Relaxed structures: RuNiGe2

Films of RuNiGe2 with (110) faces were cut to different thicknesses. Each has the bulk's composition, and bare surfaces. The in-plane lattice was held at the bulk's, and all atoms relaxed.

The (110) surface of RuNiGe2 (P4/mmm), 4.3 Å film, relaxed in PBE (Quantum ESPRESSO):
8
Lattice="4.3145 0 0 0 5.8118 0 0 0 15.1588" pbc="T T F"
Ge 0 1.433 6.407
Ge 0 4.379 6.407
Ru 2.157 0 6.586
Ni 2.157 2.906 6.72
Ni 0 2.906 8.439
Ru 0 0 8.573
Ge 2.157 1.433 8.752
Ge 2.157 4.379 8.752

The (110) surface of RuNiGe2 (P4/mmm), 6.5 Å film, relaxed in PBE (Quantum ESPRESSO):
12
Lattice="4.3145 0 0 0 5.8118 0 0 0 17.3176" pbc="T T F"
Ge 0 1.466 6.368
Ge 0 4.346 6.368
Ru 2.157 0 6.627
Ni 2.157 2.906 6.688
Ru 0 0 8.659
Ge 2.157 1.453 8.659
Ni 0 2.906 8.659
Ge 2.157 4.359 8.659
Ni 2.157 2.906 10.63
Ru 2.157 0 10.691
Ge 0 1.466 10.949
Ge 0 4.346 10.949

The (110) surface of RuNiGe2 (P4/mmm), 8.6 Å film, relaxed in PBE (Quantum ESPRESSO):
16
Lattice="4.3145 0 0 0 5.8118 0 0 0 19.4765" pbc="T T F"
Ge 0 1.46 6.361
Ge 0 4.352 6.361
Ru 2.157 0 6.643
Ni 2.157 2.906 6.673
Ni 0 2.906 8.636
Ru 0 0 8.685
Ge 2.157 1.477 8.65
Ge 2.157 4.335 8.65
Ru 2.157 0 10.791
Ge 0 1.477 10.826
Ni 2.157 2.906 10.841
Ge 0 4.335 10.826
Ru 0 0 12.833
Ni 0 2.906 12.804
Ge 2.157 1.46 13.116
Ge 2.157 4.352 13.116

The (110) surface of RuNiGe2 (P4/mmm), 8.6 Å film, relaxed in PBEsol (VASP):
16
Lattice="4.2614 0 0 0 5.7504 0 0 0 19.4765" pbc="T T F"
Ge 0 1.452 6.41
Ge 0 4.298 6.41
Ru 2.131 0 6.668
Ni 2.131 2.875 6.701
Ni 0 2.875 8.638
Ru 0 0 8.694
Ge 2.131 1.47 8.662
Ge 2.131 4.281 8.662
Ru 2.131 0 10.783
Ge 0 1.47 10.815
Ni 2.131 2.875 10.838
Ge 0 4.281 10.815
Ru 0 0 12.808
Ni 0 2.875 12.775
Ge 2.131 1.452 13.066
Ge 2.131 4.298 13.066
